Relaxed structures: HfO2

In HfO2, one O atom in 32 (4-fold site) was replaced by N, F or P. All runs used one cell of 48 atoms, in which the atoms and the lattice relaxed.

HfO2 (Pbca), relaxed in r2SCAN:
{"group": "Pbca", "cell": {"a": 5.162, "b": 5.293, "c": 10.143}, "sites": [["Hf", "8c", 0.041, 0.6575, 0.862], ["O", "8c", 0.1714, 0.1644, 0.4671], ["O", "8c", 0.2471, 0.0877, 0.2239]]}

N substituting for O (4-fold site) in HfO2 (Pbca), 1 in 32, spin-polarized, relaxed in r2SCAN:
48
Lattice="-5.1799 5.3124 -0.0091 -5.1781 -5.3105 0.0018 5.1861 -0.0114 10.1096" pbc="T T T"
O -6.069 -1.757 0.329
O -6.893 0.875 0.341
O -1.71 0.88 0.327
O -6.074 3.522 0.316
Hf -5.418 -3.488 1.413
Hf -7.532 -0.842 1.415
Hf -2.381 -0.834 1.386
Hf -5.38 1.807 1.377
O -3.899 0.469 2.248
N -3.935 -4.822 2.309
O -3.867 -2.15 2.26
O -3.86 3.09 2.251
O -6.459 -2.195 2.802
O -1.27 -2.203 2.773
O -1.349 0.445 2.808
O -6.446 0.462 2.787
Hf -2.763 -3.473 3.638
Hf 0.211 -0.9 3.643
Hf -4.948 -0.841 3.654
Hf -2.803 1.797 3.653
O 0.881 0.869 4.645
O -3.462 -1.788 4.727
O -4.277 0.855 4.728
O -3.481 3.507 4.723
O -1.689 -3.538 5.392
O -6.058 -0.882 5.386
O -0.878 -0.881 5.393
O -1.694 1.774 5.383
Hf -5.387 0.827 6.449
Hf -0.213 0.828 6.434
Hf -2.369 3.482 6.441
Hf -2.369 -1.825 6.453
O -3.861 -0.474 7.33
O 1.317 -0.469 7.297
O -3.893 2.182 7.317
O 1.283 2.18 7.294
O -1.272 -0.461 7.846
O -1.301 2.181 7.841
O -1.275 4.84 7.841
O -1.304 -3.123 7.853
Hf 0.221 -1.822 8.711
Hf -2.805 0.834 8.721
Hf 2.383 0.83 8.699
Hf 0.217 3.486 8.708
O 0.89 -3.523 9.79
O -3.489 -0.863 9.808
O 1.706 -0.872 9.762
O 0.894 1.776 9.756

N substituting for O (4-fold site) in HfO2 (Pbca), 1 in 32, spin-polarized, relaxed in PBEsol:
48
Lattice="-5.1694 5.2888 -0.0085 -5.1725 -5.2918 0.0018 5.1775 -0.0083 10.0715" pbc="T T T"
O -6.053 -1.742 0.332
O -6.892 0.882 0.34
O -1.712 0.883 0.327
O -6.052 3.515 0.313
Hf -5.411 -3.479 1.417
Hf -7.526 -0.83 1.42
Hf -2.37 -0.828 1.384
Hf -5.376 1.801 1.375
O -3.863 -2.139 2.245
O -3.889 0.472 2.238
O -3.856 3.083 2.239
N -3.926 -4.802 2.307
O -6.451 -2.18 2.798
O -1.27 -2.185 2.762
O -6.431 0.469 2.779
O -1.343 0.451 2.801
Hf -2.766 -3.46 3.612
Hf 0.219 -0.889 3.621
Hf -4.936 -0.837 3.635
Hf -2.804 1.793 3.635
O 0.874 0.882 4.634
O -3.447 -1.77 4.705
O -4.281 0.862 4.708
O -3.464 3.505 4.704
O -1.701 -3.538 5.373
O -6.039 -0.893 5.368
O -0.866 -0.888 5.375
O -1.702 1.754 5.366
Hf -2.36 -1.823 6.428
Hf -5.385 0.819 6.427
Hf -0.22 0.821 6.417
Hf -2.359 3.465 6.42
O -3.857 -0.482 7.3
O 1.311 -0.475 7.269
O -3.885 2.164 7.289
O 1.283 2.163 7.263
O -1.302 -3.12 7.825
O -1.275 -0.468 7.82
O -1.296 2.163 7.815
O -1.273 4.811 7.813
Hf 0.223 -1.817 8.679
Hf -2.808 0.828 8.683
Hf 2.376 0.824 8.662
Hf 0.223 3.469 8.669
O 1.713 -0.879 9.724
O 0.887 1.759 9.717
O 0.876 -3.519 9.752
O -3.479 -0.868 9.771

F substituting for O (4-fold site) in HfO2 (Pbca), 1 in 32, relaxed in r2SCAN:
48
Lattice="-5.17 5.3274 0.0001 -5.1496 -5.3076 -0.0103 5.1698 0.0001 10.1587" pbc="T T T"
O -6.048 -1.782 0.287
O -6.854 0.877 0.341
O -1.715 0.88 0.32
O -6.067 3.54 0.338
Hf -5.424 -3.416 1.35
Hf -7.465 -0.855 1.356
Hf -2.372 -0.819 1.396
Hf -5.375 1.848 1.405
F -3.886 -4.828 2.16
O -3.846 -2.212 2.279
O -3.888 0.498 2.265
O -3.867 3.208 2.274
O -1.272 -2.166 2.814
O -6.428 -2.148 2.793
O -6.53 0.491 2.82
O -1.249 0.487 2.778
Hf -2.734 -3.421 3.749
Hf 0.173 -0.883 3.74
Hf -4.937 -0.809 3.676
Hf -2.793 1.846 3.666
O -4.276 0.889 4.742
O 0.893 0.852 4.66
O -3.449 -1.754 4.77
O -3.47 3.522 4.754
O -1.667 -3.495 5.434
O -0.875 -0.888 5.431
O -6.04 -0.849 5.404
O -1.669 1.787 5.391
Hf -2.366 -1.809 6.538
Hf -5.359 0.836 6.494
Hf -0.204 0.845 6.477
Hf -2.351 3.489 6.481
O 1.321 -0.482 7.316
O -3.871 2.178 7.34
O 1.273 2.175 7.34
O -3.85 -0.47 7.36
O -1.292 -3.134 7.899
O -1.255 -0.459 7.887
O -1.292 2.18 7.877
O -1.281 4.836 7.896
Hf 0.252 -1.827 8.699
Hf 2.36 0.825 8.745
Hf -2.785 0.845 8.756
Hf 0.204 3.493 8.765
O 0.904 -3.52 9.822
O -3.456 -0.857 9.827
O 1.689 -0.865 9.822
O 0.889 1.801 9.831

F substituting for O (4-fold site) in HfO2 (Pbca), 1 in 32, relaxed in PBEsol:
48
Lattice="-5.1644 5.307 -0.0006 -5.1435 -5.2867 -0.0098 5.1642 -0.0013 10.118" pbc="T T T"
O -6.031 -1.762 0.284
O -6.857 0.887 0.34
O -1.725 0.89 0.32
O -6.049 3.54 0.338
Hf -5.423 -3.399 1.348
Hf -7.45 -0.847 1.353
Hf -2.364 -0.812 1.396
Hf -5.374 1.844 1.406
F -3.877 -4.799 2.154
O -3.845 -2.192 2.268
O -3.879 0.506 2.251
O -3.864 3.203 2.262
O -6.423 -2.131 2.785
O -1.273 -2.148 2.804
O -6.516 0.498 2.81
O -1.246 0.494 2.769
Hf -2.795 1.842 3.645
Hf -2.738 -3.405 3.731
Hf 0.18 -0.876 3.723
Hf -4.924 -0.801 3.656
O 0.879 0.862 4.642
O -3.431 -1.732 4.748
O -4.284 0.901 4.719
O -3.453 3.522 4.732
O -1.677 -3.496 5.415
O -6.019 -0.86 5.384
O -0.861 -0.903 5.414
O -1.68 1.765 5.371
Hf -2.357 -1.808 6.517
Hf -5.36 0.828 6.473
Hf -0.21 0.836 6.455
Hf -2.342 3.471 6.458
O -3.848 -0.477 7.327
O 1.318 -0.489 7.282
O -3.864 2.16 7.307
O 1.273 2.158 7.307
O -1.288 2.161 7.848
O -1.288 -3.134 7.872
O -1.256 -0.468 7.859
O -1.282 4.807 7.866
Hf 0.258 -1.825 8.659
Hf -2.787 0.837 8.715
Hf 2.351 0.817 8.705
Hf 0.209 3.474 8.725
O 0.894 -3.519 9.782
O -3.441 -0.868 9.785
O 1.698 -0.876 9.781
O 0.877 1.779 9.79

P substituting for O (4-fold site) in HfO2 (Pbca), 1 in 32, spin-polarized, relaxed in r2SCAN:
48
Lattice="-5.2819 5.4617 -0.0183 -5.1406 -5.3238 0.032 5.1973 -0.1169 10.1529" pbc="T T T"
O -6.077 -1.656 0.191
O -6.855 0.94 0.314
O -1.778 0.937 0.318
O -6.184 3.635 0.325
Hf -5.549 -3.291 1.292
Hf -7.4 -0.77 1.416
Hf -2.371 -0.811 1.425
Hf -5.408 1.912 1.416
P -4.094 -5.002 2.071
O -3.838 -2.103 2.323
O -3.986 0.476 2.251
O -3.871 3.061 2.317
O -1.25 -2.256 2.81
O -6.448 -2.114 2.791
O -6.478 0.544 2.825
O -1.499 0.461 2.88
Hf -2.754 -3.472 3.743
Hf -4.939 -0.798 3.702
Hf -2.84 1.807 3.673
Hf 0.192 -1.108 3.848
O 0.916 0.743 4.714
O -3.537 -1.865 4.834
O -4.252 0.842 4.798
O -3.586 3.497 4.822
O -1.589 -3.513 5.427
O -6.139 -0.769 5.406
O -1.639 1.89 5.387
O -1 -0.845 5.454
Hf -0.254 0.842 6.456
Hf -5.451 0.884 6.498
Hf -2.396 3.531 6.48
Hf -2.404 -1.848 6.566
O 1.323 -0.516 7.315
O -3.946 2.236 7.32
O -3.905 -0.456 7.415
O 1.237 2.163 7.352
O -1.294 -3.178 7.896
O -1.287 -0.458 7.884
O -1.361 2.216 7.885
O -1.36 4.921 7.874
Hf 0.289 -1.868 8.661
Hf 2.334 0.783 8.732
Hf -2.845 0.861 8.794
Hf 0.146 3.503 8.791
O 0.948 -3.54 9.794
O 1.699 -0.905 9.806
O 0.881 1.804 9.812
O -3.506 -0.841 9.894

P substituting for O (4-fold site) in HfO2 (Pbca), 1 in 32, spin-polarized, relaxed in PBEsol:
48
Lattice="-5.2742 5.4477 -0.0177 -5.1253 -5.3024 0.0277 5.1896 -0.116 10.1114" pbc="T T T"
O -6.074 -1.656 0.184
O -6.831 0.942 0.305
O -1.779 0.93 0.303
O -6.174 3.625 0.318
Hf -5.557 -3.282 1.306
Hf -7.37 -0.754 1.419
Hf -2.353 -0.799 1.418
Hf -5.402 1.923 1.414
P -4.075 -4.98 2.017
O -3.963 0.488 2.249
O -3.831 -2.09 2.308
O -3.864 3.072 2.311
O -1.248 -2.221 2.794
O -6.433 -2.081 2.797
O -1.464 0.509 2.841
O -6.461 0.572 2.817
Hf -2.755 -3.459 3.705
Hf -4.916 -0.788 3.687
Hf -2.84 1.814 3.661
Hf 0.214 -1.089 3.821
O 0.91 0.748 4.689
O -3.524 -1.85 4.81
O -4.242 0.851 4.786
O -3.57 3.497 4.805
O -1.59 -3.507 5.398
O -6.118 -0.767 5.383
O -0.996 -0.842 5.415
O -1.639 1.88 5.366
Hf -0.26 0.834 6.434
Hf -2.388 -1.846 6.533
Hf -5.448 0.885 6.473
Hf -2.385 3.519 6.464
O 1.321 -0.525 7.279
O 1.233 2.148 7.319
O -3.933 2.221 7.292
O -3.895 -0.46 7.387
O -1.284 -0.467 7.849
O -1.361 4.897 7.847
O -1.286 -3.177 7.859
O -1.354 2.2 7.855
Hf 0.293 -1.871 8.628
Hf 2.322 0.776 8.688
Hf 0.154 3.489 8.749
Hf -2.847 0.862 8.756
O 0.946 -3.535 9.76
O 1.696 -0.908 9.771
O 0.886 1.801 9.776
O -3.503 -0.826 9.869
